Relaxed structures: Zn6SSe5

In Zn6SSe5, one Zn atom in 24 (site 4 of 4) was replaced by Ga or Cd. All runs used one cell of 48 atoms, in which the atoms and the lattice relaxed.

Zn6SSe5 (R3), relaxed in PBEsol:
{"group": "R3", "cell": {"a": 6.829, "c": 19.433}, "sites": [["S", "3a", 0, 0, 0.8754], ["Se", "3a", 0, 0, 0.2094], ["Se", "3a", 0, 0, 0.5399], ["Se", "9b", 0.0031, 0.3337, 0.7087], ["Zn", "3a", 0, 0, 0.3349], ["Zn", "3a", 0, 0, 0.6647], ["Zn", "3a", 0, 0, 0.996], ["Zn", "9b", 0.0024, 0.3229, 0.8345]]}

Ga substituting for Zn (site 4 of 4) in Zn6SSe5 (R3), 1 in 24, spin-polarized, relaxed in r2SCAN:
{"group": "R3", "cell": {"a": 13.786, "c": 19.607}, "sites": [["Ga", "3a", 0, 0, 0.6635], ["S", "3a", 0, 0, 0.1249], ["S", "9b", 0.1666, 0.3339, 0.4575], ["Se", "3a", 0, 0, 0.4608], ["Se", "3a", 0, 0, 0.794], ["Se", "9b", 0, 0.8243, 0.6228], ["Se", "9b", 0.0001, 0.3317, 0.6246], ["Se", "9b", 0.0002, 0.835, 0.2915], ["Se", "9b", 0.0008, 0.4999, 0.7905], ["Se", "9b", 0.1653, 0.1652, 0.9585], ["Se", "9b", 0.1665, 0.8331, 0.7935], ["Zn", "3a", 0, 0, 0.0042], ["Zn", "3a", 0, 0, 0.3359], ["Zn", "9b", 0.001, 0.3395, 0.1656], ["Zn", "9b", 0.0011, 0.8399, 0.1658], ["Zn", "9b", 0.0028, 0.5011, 0.0037], ["Zn", "9b", 0.0049, 0.8306, 0.4973], ["Zn", "9b", 0.1662, 0.3334, 0.9987], ["Zn", "9b", 0.1665, 0.673, 0.4998], ["Zn", "9b", 0.1679, 0.3363, 0.6691]]}

Ga substituting for Zn (site 4 of 4) in Zn6SSe5 (R3), 1 in 24, spin-polarized, relaxed in PBEsol:
{"group": "R3", "cell": {"a": 13.718, "c": 19.442}, "sites": [["Ga", "3a", 0, 0, 0.6633], ["S", "3a", 0, 0, 0.1248], ["S", "9b", 0.1663, 0.3334, 0.4579], ["Se", "3a", 0, 0, 0.4612], ["Se", "3a", 0, 0, 0.7929], ["Se", "9b", 0.0006, 0.5002, 0.7907], ["Se", "9b", 0.0008, 0.8349, 0.2916], ["Se", "9b", 0.0014, 0.3347, 0.2913], ["Se", "9b", 0.1594, 0.6667, 0.2906], ["Se", "9b", 0.1658, 0.1651, 0.958], ["Se", "9b", 0.1668, 0.3338, 0.7938], ["Zn", "3a", 0, 0, 0.0039], ["Zn", "3a", 0, 0, 0.3358], ["Zn", "9b", 0, 0.5001, 0.6651], ["Zn", "9b", 0.0013, 0.8403, 0.1656], ["Zn", "9b", 0.0014, 0.3397, 0.1653], ["Zn", "9b", 0.0029, 0.5006, 0.0042], ["Zn", "9b", 0.005, 0.8311, 0.4973], ["Zn", "9b", 0.1661, 0.673, 0.4989], ["Zn", "9b", 0.1674, 0.3363, 0.6692]]}

Ga substituting for Zn (site 4 of 4) in Zn6SSe5 (R3), 1 in 24, spin-polarized, relaxed in HSE06:
{"group": "R3", "cell": {"a": 13.88, "c": 19.699}, "sites": [["Ga", "3a", 0, 0, 0.6636], ["S", "3a", 0, 0, 0.1249], ["S", "9b", 0.1667, 0.334, 0.4574], ["Se", "3a", 0, 0, 0.461], ["Se", "3a", 0, 0, 0.7952], ["Se", "9b", 0, 0.5002, 0.4602], ["Se", "9b", 0.0001, 0.8347, 0.9588], ["Se", "9b", 0.0001, 0.8234, 0.6226], ["Se", "9b", 0.0002, 0.3317, 0.6247], ["Se", "9b", 0.0008, 0.4998, 0.7906], ["Se", "9b", 0.165, 0.1649, 0.2916], ["Zn", "3a", 0, 0, 0.0038], ["Zn", "3a", 0, 0, 0.336], ["Zn", "9b", 0.0008, 0.3394, 0.1655], ["Zn", "9b", 0.0011, 0.8397, 0.1657], ["Zn", "9b", 0.0029, 0.5013, 0.0033], ["Zn", "9b", 0.0049, 0.8305, 0.4972], ["Zn", "9b", 0.1661, 0.3334, 0.9986], ["Zn", "9b", 0.1667, 0.6729, 0.5], ["Zn", "9b", 0.1681, 0.3362, 0.669]]}

Cd substituting for Zn (site 4 of 4) in Zn6SSe5 (R3), 1 in 24, relaxed in r2SCAN:
{"group": "R3", "cell": {"a": 13.79, "c": 19.605}, "sites": [["Cd", "3a", 0, 0, 0.6639], ["S", "3a", 0, 0, 0.1248], ["S", "9b", 0.1668, 0.3341, 0.4572], ["Se", "3a", 0, 0, 0.4609], ["Se", "3a", 0, 0, 0.7973], ["Se", "9b", 0, 0.5002, 0.4603], ["Se", "9b", 0.0002, 0.821, 0.6218], ["Se", "9b", 0.0002, 0.3315, 0.6246], ["Se", "9b", 0.0003, 0.8349, 0.9589], ["Se", "9b", 0.001, 0.4998, 0.7903], ["Se", "9b", 0.1649, 0.1645, 0.2914], ["Zn", "3a", 0, 0, 0.0041], ["Zn", "3a", 0, 0, 0.3361], ["Zn", "9b", 0.0009, 0.3397, 0.1656], ["Zn", "9b", 0.001, 0.8398, 0.1657], ["Zn", "9b", 0.003, 0.5015, 0.0034], ["Zn", "9b", 0.005, 0.8305, 0.497], ["Zn", "9b", 0.1659, 0.3334, 0.9986], ["Zn", "9b", 0.1666, 0.6731, 0.5002], ["Zn", "9b", 0.1682, 0.8318, 0.6692]]}

Cd substituting for Zn (site 4 of 4) in Zn6SSe5 (R3), 1 in 24, relaxed in PBEsol:
{"group": "R3", "cell": {"a": 13.706, "c": 19.489}, "sites": [["Cd", "3a", 0, 0, 0.6638], ["S", "3a", 0, 0, 0.1247], ["S", "9b", 0.1667, 0.3341, 0.4572], ["Se", "3a", 0, 0, 0.461], ["Se", "3a", 0, 0, 0.7971], ["Se", "9b", 0, 0.5001, 0.4606], ["Se", "9b", 0.0001, 0.8348, 0.9589], ["Se", "9b", 0.0002, 0.8211, 0.6219], ["Se", "9b", 0.0002, 0.3314, 0.6246], ["Se", "9b", 0.001, 0.4998, 0.7903], ["Se", "9b", 0.1648, 0.1647, 0.2914], ["Zn", "3a", 0, 0, 0.0042], ["Zn", "3a", 0, 0, 0.3362], ["Zn", "9b", 0.0011, 0.3399, 0.1656], ["Zn", "9b", 0.0011, 0.84, 0.1656], ["Zn", "9b", 0.0029, 0.5014, 0.0035], ["Zn", "9b", 0.0052, 0.8305, 0.4969], ["Zn", "9b", 0.1659, 0.3335, 0.9984], ["Zn", "9b", 0.1667, 0.6733, 0.5001], ["Zn", "9b", 0.1681, 0.3363, 0.6694]]}

Cd substituting for Zn (site 4 of 4) in Zn6SSe5 (R3), 1 in 24, relaxed in HSE06:
{"group": "R3", "cell": {"a": 13.881, "c": 19.705}, "sites": [["Cd", "3a", 0, 0, 0.664], ["S", "3a", 0, 0, 0.1248], ["S", "9b", 0.1667, 0.3341, 0.4573], ["Se", "3a", 0, 0, 0.4608], ["Se", "3a", 0, 0, 0.7971], ["Se", "9b", 0, 0.5001, 0.4603], ["Se", "9b", 0.0001, 0.8218, 0.6221], ["Se", "9b", 0.0002, 0.3316, 0.6247], ["Se", "9b", 0.0002, 0.8348, 0.9589], ["Se", "9b", 0.0009, 0.4998, 0.7905], ["Se", "9b", 0.1649, 0.1647, 0.2915], ["Zn", "3a", 0, 0, 0.0039], ["Zn", "3a", 0, 0, 0.3358], ["Zn", "9b", 0.0009, 0.3395, 0.1655], ["Zn", "9b", 0.001, 0.8397, 0.1656], ["Zn", "9b", 0.0029, 0.5014, 0.0032], ["Zn", "9b", 0.0049, 0.8306, 0.4971], ["Zn", "9b", 0.1659, 0.3334, 0.9986], ["Zn", "9b", 0.1667, 0.6729, 0.5001], ["Zn", "9b", 0.168, 0.8318, 0.669]]}
